Tetragonal Ga4AsPSb2 from first principles

This crystal was modelled from In2PSb (P-4m2; itself made from In2PAs by substitution) by replacing In by Ga, then making a 1 + 1 superlattice of P and As (001) planes.

Method
Structure relaxed by PBE in the program VASP. Also run on that structure: the hybrid HSE06 (VASP). Relaxed separately: the machine-learned potential PET-OMat-S+D3(BJ).

Computing times, on virtual CPUs of a shared server
Method | k-points | One run
PBE (VASP) | 6×6×2 | 94 s on 1 CPU
revTPSS (VASP) | 6×6×2 | 4.8 min on 1 CPU
HSE06 (VASP) | 4×4×1 | 4.7 min on 2 CPUs
PET-OMat-S+D3(BJ) | n/a | under 1 s on 1 CPU
One run is the wall time to compute the 8-atom cell from scratch, at fixed geometry with those k-points, plus any analysis of its bands, orbitals and charges, which differs between methods.

The formation energy's elemental references include orthorhombic P.

Structure
The crystal is tetragonal (P-4m2). Its primitive cell in POSCAR format:
Ga4AsPSb2
1.0
4.1894 0 0
0 4.1894 0
0 0 11.8512
As P Ga Sb
1 1 4 2
Direct
0 0 0.25
0 0 0.75
0 0.5 0.3686
0 0.5 0.8597
0.5 0 0.1314
0.5 0 0.6403
0.5 0.5 0.9956
0.5 0.5 0.5044

Stability
At 0 K, PBE finds no imaginary vibration at the zone centre.

Properties
Method | Band gap (eV) | Formation energy (eV/atom) | Volume per atom (Å³) | Bulk modulus (GPa)
PBE | 0.00 | −0.216 | 26.00 | 54
HSE06 | 0.58 | n/a | n/a | n/a
PET-OMat-S+D3(BJ) | n/a | −0.168 | 25.05 | 60

It has no band gap in PBE.